Relaxed structures: AuIn2

A uniaxial stress strained AuIn2 along [111]. Positive strain is tensile. The atoms and the rest of the lattice relaxed, so that the only stress is the imposed one.

AuIn2 (Fm-3m), relaxed in r2SCAN (our DFT code):
{"group": "Fm-3m", "cell": {"a": 6.575}, "sites": [["Au", "4a", 0, 0, 0], ["In", "8c", 0.25, 0.25, 0.25]]}

AuIn2 (Fm-3m), relaxed in SCAN+rVV10 (VASP):
{"group": "Fm-3m", "cell": {"a": 6.454}, "sites": [["Au", "4a", 0, 0, 0], ["In", "8c", 0.25, 0.25, 0.25]]}

AuIn2 (Fm-3m), relaxed in r2SCAN+SOC (our DFT code):
{"group": "Fm-3m", "cell": {"a": 6.552}, "sites": [["Au", "4a", 0, 0, 0], ["In", "8c", 0.25, 0.25, 0.25]]}

AuIn2 (Fm-3m), -1.5% uniaxial strain along [111], relaxed in r2SCAN (our DFT code):
{"group": "R-3m", "cell": {"a": 4.675, "c": 11.218}, "sites": [["Au", "3a", 0, 0, 0], ["In", "6c", 0, 0, 0.252]]}

AuIn2 (Fm-3m), -1.5% uniaxial strain along [111], relaxed in PBEsol (our DFT code):
{"group": "R-3m", "cell": {"a": 4.652, "c": 11.165}, "sites": [["Au", "3a", 0, 0, 0], ["In", "6c", 0, 0, 0.2519]]}

AuIn2 (Fm-3m), -1.5% uniaxial strain along [111], relaxed in SCAN+rVV10 (VASP):
{"group": "R-3m", "cell": {"a": 4.6, "c": 11.012}, "sites": [["Au", "3a", 0, 0, 0], ["In", "6c", 0, 0, 0.2533]]}

AuIn2 (Fm-3m), -1.5% uniaxial strain along [111], relaxed in r2SCAN+SOC (our DFT code):
{"group": "R-3m", "cell": {"a": 4.657, "c": 11.177}, "sites": [["Au", "3a", 0, 0, 0], ["In", "6c", 0, 0, 0.252]]}

AuIn2 (Fm-3m), -0.75% uniaxial strain along [111], relaxed in r2SCAN (our DFT code):
{"group": "R-3m", "cell": {"a": 4.663, "c": 11.303}, "sites": [["Au", "3a", 0, 0, 0], ["In", "6c", 0, 0, 0.2511]]}

AuIn2 (Fm-3m), -0.75% uniaxial strain along [111], relaxed in PBEsol (our DFT code):
{"group": "R-3m", "cell": {"a": 4.64, "c": 11.25}, "sites": [["Au", "3a", 0, 0, 0], ["In", "6c", 0, 0, 0.251]]}

AuIn2 (Fm-3m), -0.75% uniaxial strain along [111], relaxed in SCAN+rVV10 (VASP):
{"group": "R-3m", "cell": {"a": 4.585, "c": 11.096}, "sites": [["Au", "3a", 0, 0, 0], ["In", "6c", 0, 0, 0.252]]}

AuIn2 (Fm-3m), -0.75% uniaxial strain along [111], relaxed in r2SCAN+SOC (our DFT code):
{"group": "R-3m", "cell": {"a": 4.646, "c": 11.262}, "sites": [["Au", "3a", 0, 0, 0], ["In", "6c", 0, 0, 0.251]]}

AuIn2 (Fm-3m), +0.75% uniaxial strain along [111], relaxed in r2SCAN (our DFT code):
{"group": "R-3m", "cell": {"a": 4.635, "c": 11.474}, "sites": [["Au", "3a", 0, 0, 0], ["In", "6c", 0, 0, 0.2489]]}

AuIn2 (Fm-3m), +0.75% uniaxial strain along [111], relaxed in PBEsol (our DFT code):
{"group": "R-3m", "cell": {"a": 4.614, "c": 11.42}, "sites": [["Au", "3a", 0, 0, 0], ["In", "6c", 0, 0, 0.249]]}

AuIn2 (Fm-3m), +0.75% uniaxial strain along [111], relaxed in SCAN+rVV10 (VASP):
{"group": "R-3m", "cell": {"a": 4.551, "c": 11.264}, "sites": [["Au", "3a", 0, 0, 0], ["In", "6c", 0, 0, 0.247]]}

AuIn2 (Fm-3m), +0.75% uniaxial strain along [111], relaxed in r2SCAN+SOC (our DFT code):
{"group": "R-3m", "cell": {"a": 4.618, "c": 11.433}, "sites": [["Au", "3a", 0, 0, 0], ["In", "6c", 0, 0, 0.2489]]}

AuIn2 (Fm-3m), +1.5% uniaxial strain along [111], relaxed in r2SCAN (our DFT code):
{"group": "R-3m", "cell": {"a": 4.621, "c": 11.56}, "sites": [["Au", "3a", 0, 0, 0], ["In", "6c", 0, 0, 0.2479]]}

AuIn2 (Fm-3m), +1.5% uniaxial strain along [111], relaxed in PBEsol (our DFT code):
{"group": "R-3m", "cell": {"a": 4.601, "c": 11.505}, "sites": [["Au", "3a", 0, 0, 0], ["In", "6c", 0, 0, 0.2481]]}

AuIn2 (Fm-3m), +1.5% uniaxial strain along [111], relaxed in SCAN+rVV10 (VASP):
{"group": "R-3m", "cell": {"a": 4.539, "c": 11.348}, "sites": [["Au", "3a", 0, 0, 0], ["In", "6c", 0, 0, 0.2463]]}

AuIn2 (Fm-3m), +1.5% uniaxial strain along [111], relaxed in r2SCAN+SOC (our DFT code):
{"group": "R-3m", "cell": {"a": 4.605, "c": 11.518}, "sites": [["Au", "3a", 0, 0, 0], ["In", "6c", 0, 0, 0.248]]}

AuIn2 (Fm-3m), +1.5% uniaxial strain along [111], other dimensions held, relaxed in r2SCAN (our DFT code):
{"group": "R-3m", "cell": {"a": 4.649, "c": 11.56}, "sites": [["Au", "3a", 0, 0, 0], ["In", "6c", 0, 0, 0.2486]]}

AuIn2 (Fm-3m), +1.5% uniaxial strain along [111], other dimensions held, relaxed in PBEsol (our DFT code):
{"group": "R-3m", "cell": {"a": 4.628, "c": 11.505}, "sites": [["Au", "3a", 0, 0, 0], ["In", "6c", 0, 0, 0.2487]]}

AuIn2 (Fm-3m), +1.5% uniaxial strain along [111], other dimensions held, relaxed in SCAN+rVV10 (VASP):
{"group": "R-3m", "cell": {"a": 4.564, "c": 11.348}, "sites": [["Au", "3a", 0, 0, 0], ["In", "6c", 0, 0, 0.2463]]}

AuIn2 (Fm-3m), +1.5% uniaxial strain along [111], other dimensions held, relaxed in r2SCAN+SOC (our DFT code):
{"group": "R-3m", "cell": {"a": 4.633, "c": 11.518}, "sites": [["Au", "3a", 0, 0, 0], ["In", "6c", 0, 0, 0.2486]]}
